Relaxed structures: Ti3GeN2

In Ti3GeN2, one N atom in 16 was replaced by C, S or As. All runs used one cell of 48 atoms, in which the atoms and the lattice relaxed.

Ti3GeN2 (P63/mmc), relaxed in HSE06:
{"group": "P6_3/mmc", "cell": {"a": 2.978, "c": 17.822}, "sites": [["Ge", "2b", 0, 0, 0.25], ["N", "4f", "1/3", "2/3", 0.0681], ["Ti", "2a", 0, 0, 0], ["Ti", "4f", "1/3", "2/3", 0.6339]]}

C substituting for N in Ti3GeN2 (P63/mmc), 1 in 16, relaxed in r2SCAN:
{"group": "P3m1", "cell": {"a": 6.01, "c": 17.861}, "sites": [["C", "1a", 0, 0, 0.57], ["Ge", "1b", "1/3", "2/3", 0.25], ["Ge", "1b", "1/3", "2/3", 0.7504], ["Ge", "3d", 0.3331, 0.1665, 0.2499], ["Ge", "3d", 0.3344, 0.1672, 0.7501], ["N", "1a", 0, 0, 0.9315], ["N", "1c", "2/3", "1/3", 0.0685], ["N", "1c", "2/3", "1/3", 0.4305], ["N", "3d", 0.0002, 0.5001, 0.9315], ["N", "3d", 0.0007, 0.5003, 0.5688], ["N", "3d", 0.1667, 0.3333, 0.0685], ["N", "3d", 0.167, 0.3339, 0.4309], ["Ti", "1a", 0, 0, 0.134], ["Ti", "1a", 0, 0, 0.3656], ["Ti", "1b", "1/3", "2/3", 0], ["Ti", "1b", "1/3", "2/3", 0.4998], ["Ti", "1c", "2/3", "1/3", 0.634], ["Ti", "1c", "2/3", "1/3", 0.8662], ["Ti", "3d", 0, 0.5, 0.134], ["Ti", "3d", 0.0002, 0.5001, 0.3656], ["Ti", "3d", 0.1665, 0.3331, 0.8659], ["Ti", "3d", 0.1676, 0.3351, 0.6341], ["Ti", "3d", 0.3314, 0.1657, 0.5004], ["Ti", "3d", 0.3333, 0.1666, 0]]}

C substituting for N in Ti3GeN2 (P63/mmc), 1 in 16, relaxed in PBEsol:
{"group": "P3m1", "cell": {"a": 5.967, "c": 17.764}, "sites": [["C", "1a", 0, 0, 0.5699], ["Ge", "1b", "1/3", "2/3", 0.25], ["Ge", "1b", "1/3", "2/3", 0.7504], ["Ge", "3d", 0.3329, 0.1665, 0.25], ["Ge", "3d", 0.3342, 0.1671, 0.75], ["N", "1a", 0, 0, 0.9315], ["N", "1c", "2/3", "1/3", 0.0688], ["N", "1c", "2/3", "1/3", 0.4304], ["N", "3d", 0.0002, 0.5001, 0.9314], ["N", "3d", 0.0005, 0.5003, 0.5688], ["N", "3d", 0.1667, 0.3333, 0.0688], ["N", "3d", 0.167, 0.334, 0.4307], ["Ti", "1a", 0, 0, 0.1337], ["Ti", "1a", 0, 0, 0.3662], ["Ti", "1b", "1/3", "2/3", 0.0001], ["Ti", "1b", "1/3", "2/3", 0.4998], ["Ti", "1c", "2/3", "1/3", 0.6333], ["Ti", "1c", "2/3", "1/3", 0.8667], ["Ti", "3d", 0.0002, 0.5001, 0.3661], ["Ti", "3d", 0.1665, 0.3331, 0.8665], ["Ti", "3d", 0.1677, 0.3355, 0.6337], ["Ti", "3d", 0.332, 0.166, 0.5], ["Ti", "3d", 0.3333, 0.1667, 0.0001], ["Ti", "3d", 0.5, 0, 0.1337]]}

C substituting for N in Ti3GeN2 (P63/mmc), 1 in 16, relaxed in HSE06:
{"group": "P3m1", "cell": {"a": 5.957, "c": 17.859}, "sites": [["C", "1a", 0, 0, 0.5695], ["Ge", "1b", "1/3", "2/3", 0.2499], ["Ge", "1b", "1/3", "2/3", 0.7505], ["Ge", "3d", 0.3333, 0.1667, 0.2498], ["Ge", "3d", 0.3342, 0.1671, 0.7502], ["N", "1a", 0, 0, 0.9321], ["N", "1c", "2/3", "1/3", 0.068], ["N", "1c", "2/3", "1/3", 0.4312], ["N", "3d", 0.0002, 0.5001, 0.9321], ["N", "3d", 0.0008, 0.5004, 0.5681], ["N", "3d", 0.1667, 0.3333, 0.068], ["N", "3d", 0.1669, 0.3338, 0.4315], ["Ti", "1a", 0, 0, 0.1339], ["Ti", "1a", 0, 0, 0.3651], ["Ti", "1b", "1/3", "2/3", 0], ["Ti", "1b", "1/3", "2/3", 0.4998], ["Ti", "1c", "2/3", "1/3", 0.6343], ["Ti", "1c", "2/3", "1/3", 0.8664], ["Ti", "3d", 0.0001, 0.5, 0.1338], ["Ti", "3d", 0.0003, 0.5001, 0.3653], ["Ti", "3d", 0.1665, 0.3331, 0.8662], ["Ti", "3d", 0.1675, 0.335, 0.6341], ["Ti", "3d", 0.3312, 0.1656, 0.5005], ["Ti", "3d", 0.3332, 0.1666, 0.0001]]}

S substituting for N in Ti3GeN2 (P63/mmc), 1 in 16, relaxed in r2SCAN:
{"group": "P3m1", "cell": {"a": 6.063, "c": 17.909}, "sites": [["Ge", "1b", "1/3", "2/3", 0.248], ["Ge", "1b", "1/3", "2/3", 0.7573], ["Ge", "3d", 0.3306, 0.1653, 0.2485], ["Ge", "3d", 0.3404, 0.1702, 0.7526], ["N", "1a", 0, 0, 0.9333], ["N", "1c", "2/3", "1/3", 0.0694], ["N", "1c", "2/3", "1/3", 0.4241], ["N", "3d", 0.0007, 0.5003, 0.9329], ["N", "3d", 0.1668, 0.3336, 0.0694], ["N", "3d", 0.1675, 0.3351, 0.4282], ["N", "3d", 0.5013, 0.0027, 0.5677], ["S", "1a", 0, 0, 0.5727], ["Ti", "1a", 0, 0, 0.1334], ["Ti", "1a", 0, 0, 0.3651], ["Ti", "1b", "1/3", "2/3", 0.0011], ["Ti", "1b", "1/3", "2/3", 0.4986], ["Ti", "1c", "2/3", "1/3", 0.6312], ["Ti", "1c", "2/3", "1/3", 0.8693], ["Ti", "3d", 0.0014, 0.5007, 0.3634], ["Ti", "3d", 0.1659, 0.3317, 0.8686], ["Ti", "3d", 0.1834, 0.3668, 0.6403], ["Ti", "3d", 0.3333, 0.1667, 0.0012], ["Ti", "3d", 0.3528, 0.1764, 0.4923], ["Ti", "3d", 0.5, 0.0001, 0.1338]]}

S substituting for N in Ti3GeN2 (P63/mmc), 1 in 16, relaxed in PBEsol:
{"group": "P3m1", "cell": {"a": 6.013, "c": 17.836}, "sites": [["Ge", "1b", "1/3", "2/3", 0.248], ["Ge", "1b", "1/3", "2/3", 0.757], ["Ge", "3d", 0.331, 0.1655, 0.2485], ["Ge", "3d", 0.3393, 0.1696, 0.7525], ["N", "1a", 0, 0, 0.9331], ["N", "1c", "2/3", "1/3", 0.0694], ["N", "1c", "2/3", "1/3", 0.4241], ["N", "3d", 0.0005, 0.5002, 0.9327], ["N", "3d", 0.1668, 0.3336, 0.0694], ["N", "3d", 0.1675, 0.3349, 0.4284], ["N", "3d", 0.501, 0.002, 0.5679], ["S", "1a", 0, 0, 0.5724], ["Ti", "1a", 0, 0, 0.1329], ["Ti", "1a", 0, 0, 0.3655], ["Ti", "1b", "1/3", "2/3", 0.0009], ["Ti", "1b", "1/3", "2/3", 0.4987], ["Ti", "1c", "2/3", "1/3", 0.6312], ["Ti", "1c", "2/3", "1/3", 0.8697], ["Ti", "3d", 0.0018, 0.5009, 0.3639], ["Ti", "3d", 0.166, 0.332, 0.869], ["Ti", "3d", 0.1824, 0.3647, 0.6399], ["Ti", "3d", 0.3333, 0.1667, 0.0012], ["Ti", "3d", 0.3523, 0.1761, 0.4926], ["Ti", "3d", 0.5001, 0.0001, 0.1331]]}

S substituting for N in Ti3GeN2 (P63/mmc), 1 in 16, relaxed in HSE06:
{"group": "P3m1", "cell": {"a": 6.018, "c": 17.878}, "sites": [["Ge", "1b", "1/3", "2/3", 0.248], ["Ge", "1b", "1/3", "2/3", 0.757], ["Ge", "3d", 0.3304, 0.1652, 0.2486], ["Ge", "3d", 0.3395, 0.1697, 0.7526], ["N", "1a", 0, 0, 0.9338], ["N", "1c", "2/3", "1/3", 0.0689], ["N", "1c", "2/3", "1/3", 0.4242], ["N", "3d", 0.0006, 0.5003, 0.9332], ["N", "3d", 0.1668, 0.3336, 0.0689], ["N", "3d", 0.1675, 0.3349, 0.4286], ["N", "3d", 0.5014, 0.0028, 0.5676], ["S", "1a", 0, 0, 0.572], ["Ti", "1a", 0, 0, 0.1331], ["Ti", "1a", 0, 0, 0.3657], ["Ti", "1b", "1/3", "2/3", 0.001], ["Ti", "1b", "1/3", "2/3", 0.4985], ["Ti", "1c", "2/3", "1/3", 0.6308], ["Ti", "1c", "2/3", "1/3", 0.8693], ["Ti", "3d", 0.0007, 0.5003, 0.364], ["Ti", "3d", 0.1659, 0.3318, 0.8688], ["Ti", "3d", 0.1831, 0.3663, 0.6401], ["Ti", "3d", 0.3334, 0.1667, 0.0012], ["Ti", "3d", 0.3538, 0.1769, 0.4921], ["Ti", "3d", 0.5, 0.0001, 0.1335]]}

As substituting for N in Ti3GeN2 (P63/mmc), 1 in 16, relaxed in r2SCAN:
{"group": "P3m1", "cell": {"a": 6.09, "c": 17.909}, "sites": [["As", "1a", 0, 0, 0.574], ["Ge", "1b", "1/3", "2/3", 0.2474], ["Ge", "1b", "1/3", "2/3", 0.7592], ["Ge", "3d", 0.329, 0.1645, 0.248], ["Ge", "3d", 0.3433, 0.1716, 0.7533], ["N", "1a", 0, 0, 0.9338], ["N", "1c", "2/3", "1/3", 0.0697], ["N", "1c", "2/3", "1/3", 0.4226], ["N", "3d", 0.0014, 0.5007, 0.9332], ["N", "3d", 0.167, 0.334, 0.0697], ["N", "3d", 0.1682, 0.3365, 0.4271], ["N", "3d", 0.5016, 0.0032, 0.5672], ["Ti", "1a", 0, 0, 0.1327], ["Ti", "1a", 0, 0, 0.3642], ["Ti", "1b", "1/3", "2/3", 0.0015], ["Ti", "1b", "1/3", "2/3", 0.4987], ["Ti", "1c", "2/3", "1/3", 0.6305], ["Ti", "1c", "2/3", "1/3", 0.8704], ["Ti", "3d", 0.002, 0.501, 0.3623], ["Ti", "3d", 0.1655, 0.3309, 0.8694], ["Ti", "3d", 0.1869, 0.3737, 0.6419], ["Ti", "3d", 0.3336, 0.1668, 0.0015], ["Ti", "3d", 0.3534, 0.1767, 0.4911], ["Ti", "3d", 0.5002, 0.0004, 0.1336]]}

As substituting for N in Ti3GeN2 (P63/mmc), 1 in 16, relaxed in PBEsol:
{"group": "P3m1", "cell": {"a": 6.041, "c": 17.829}, "sites": [["As", "1a", 0, 0, 0.5735], ["Ge", "1b", "1/3", "2/3", 0.2474], ["Ge", "1b", "1/3", "2/3", 0.7591], ["Ge", "3d", 0.3294, 0.1647, 0.2479], ["Ge", "3d", 0.3413, 0.1707, 0.7533], ["N", "1a", 0, 0, 0.9336], ["N", "1c", "2/3", "1/3", 0.0697], ["N", "1c", "2/3", "1/3", 0.4223], ["N", "3d", 0.0011, 0.5005, 0.933], ["N", "3d", 0.167, 0.3339, 0.0697], ["N", "3d", 0.1682, 0.3363, 0.4273], ["N", "3d", 0.5012, 0.0025, 0.5675], ["Ti", "1a", 0, 0, 0.1322], ["Ti", "1a", 0, 0, 0.3647], ["Ti", "1b", "1/3", "2/3", 0.0014], ["Ti", "1b", "1/3", "2/3", 0.4988], ["Ti", "1c", "2/3", "1/3", 0.6305], ["Ti", "1c", "2/3", "1/3", 0.8708], ["Ti", "3d", 0.0024, 0.5012, 0.3627], ["Ti", "3d", 0.1656, 0.3313, 0.8701], ["Ti", "3d", 0.1862, 0.3725, 0.6417], ["Ti", "3d", 0.3336, 0.1668, 0.0015], ["Ti", "3d", 0.3541, 0.1771, 0.4911], ["Ti", "3d", 0.5002, 0.0004, 0.1329]]}

As substituting for N in Ti3GeN2 (P63/mmc), 1 in 16, relaxed in HSE06:
{"group": "P3m1", "cell": {"a": 6.04, "c": 17.887}, "sites": [["As", "1a", 0, 0, 0.5735], ["Ge", "1b", "1/3", "2/3", 0.2475], ["Ge", "1b", "1/3", "2/3", 0.7589], ["Ge", "3d", 0.3292, 0.1646, 0.248], ["Ge", "3d", 0.3421, 0.171, 0.7534], ["N", "1a", 0, 0, 0.9344], ["N", "1c", "2/3", "1/3", 0.0689], ["N", "1c", "2/3", "1/3", 0.4231], ["N", "3d", 0.0013, 0.5007, 0.9336], ["N", "3d", 0.167, 0.3339, 0.0691], ["N", "3d", 0.1681, 0.3363, 0.4276], ["N", "3d", 0.5017, 0.0034, 0.5671], ["Ti", "1a", 0, 0, 0.1325], ["Ti", "1a", 0, 0, 0.3645], ["Ti", "1b", "1/3", "2/3", 0.0016], ["Ti", "1b", "1/3", "2/3", 0.4986], ["Ti", "1c", "2/3", "1/3", 0.6302], ["Ti", "1c", "2/3", "1/3", 0.8703], ["Ti", "3d", 0.0013, 0.5006, 0.3628], ["Ti", "3d", 0.1655, 0.3309, 0.8696], ["Ti", "3d", 0.1866, 0.3731, 0.6417], ["Ti", "3d", 0.3336, 0.1668, 0.0014], ["Ti", "3d", 0.3534, 0.1767, 0.4909], ["Ti", "3d", 0.5003, 0.0006, 0.1334]]}
